Relaxed structures: Fe3Co2Ni

In Fe3Co2Ni, every Ni atom was replaced by Mn or Pd. Each began in the structure of Fe3Co2Ni, and the atoms and the lattice relaxed within its symmetry.

Fe3Co2Ni (P4/mmm), spin-polarized, relaxed in PBE (GPAW):
{"group": "P4/mmm", "cell": {"a": 2.873, "c": 8.43}, "sites": [["Co", "2h", 0.5, 0.5, 0.1684], ["Fe", "1a", 0, 0, 0], ["Fe", "2g", 0, 0, 0.3329], ["Ni", "1d", 0.5, 0.5, 0.5]]}

Fe3Co2Mn (P4/mmm), spin-polarized, relaxed in PBE (GPAW):
{"group": "P4/mmm", "cell": {"a": 2.838, "c": 8.567}, "sites": [["Co", "2h", 0.5, 0.5, 0.1664], ["Fe", "1a", 0, 0, 0], ["Fe", "2g", 0, 0, 0.3349], ["Mn", "1d", 0.5, 0.5, 0.5]]}

Fe3Co2Pd (P4/mmm), spin-polarized, relaxed in PBE (GPAW):
{"group": "P4/mmm", "cell": {"a": 2.772, "c": 9.669}, "sites": [["Co", "2h", 0.5, 0.5, 0.1509], ["Fe", "1a", 0, 0, 0], ["Fe", "2g", 0, 0, 0.3089], ["Pd", "1d", 0.5, 0.5, 0.5]]}

Fe3Co2Pd (P4/mmm), held on the lattice of Fe3Co2Ni, spin-polarized, relaxed in PBE (GPAW):
{"group": "P4/mmm", "cell": {"a": 2.873, "c": 8.432}, "sites": [["Co", "2h", 0.5, 0.5, 0.1598], ["Fe", "1a", 0, 0, 0], ["Fe", "2g", 0, 0, 0.3113], ["Pd", "1d", 0.5, 0.5, 0.5]]}
